W4S2TeSe5 (Cm)

W4S2TeSe5 was built from W2STe3 (P3m1; itself made from WTe2 by substitution) by replacing 83.3% of the Te by Se in an ordered pattern.

The geometry is from r2SCAN+rVV10 (500 eV cutoff) under symmetry constraints. Single-point runs followed with the hybrid HSE06. Values from rVV10 follow a separate relaxation.

Computing times, on virtual CPUs of a shared AMD EPYC server
Method | k-points | One run
r2SCAN+rVV10 | 7×7×7 | 3.8 min on 2 CPUs
rVV10 | 7×7×7 | 2.6 min on 2 CPUs
HSE06 | 4×4×4 | 76 s on 4 CPUs
One run is the wall time to compute the 12-atom cell from scratch, at fixed geometry with those k-points, plus any analysis of its bands, orbitals and charges, which differs between methods.

Spin-orbit coupling is left out of the properties listed below, though the crystal holds Te and W. The formation energy's elemental references include the S8 molecule.

The crystal is monoclinic (Cm). Its primitive cell in POSCAR format:
W4S2TeSe5
1.0
-3.2935 0 0
0 5.6984 0.0012
1.6468 -2.8521 -13.2032
S Se Te W
2 5 1 4
Direct
0.8126 0.8131 0.6253
0.3125 0.3125 0.6251
0.0663 0.7325 0.1326
0.9333 0.9329 0.8666
0.4334 0.4348 0.8669
0.1933 0.8586 0.3867
0.692 0.3593 0.384
0.5576 0.2241 0.1152
0.3699 0.037 0.7398
0.8697 0.5364 0.7394
0.6296 0.6329 0.2592
0.1297 0.1258 0.2595

Property | r2SCAN+rVV10 | HSE06 | rVV10
Band gap (eV) | 0.86 | 1.19 | 0.72
Formation energy (eV/atom) | −0.619 | n/a | −0.486
Volume per atom (Å³) | 20.65 | n/a | 21.32
Bulk modulus (GPa) | n/a | n/a | 51

In r2SCAN+rVV10 the gap is indirect; the valence edge is mainly W d; the conduction edge is mainly W d. The hybrid DD-PBE0 in a DFT program has no result, as it needs a permittivity, and no sound one was reached.

At 0 K, r2SCAN+rVV10 finds no imaginary vibration at the zone centre. Its r2SCAN+rVV10 energy of mixing from W2STe3 and W2SSe3 in the P3m1 structure is +8 meV/atom.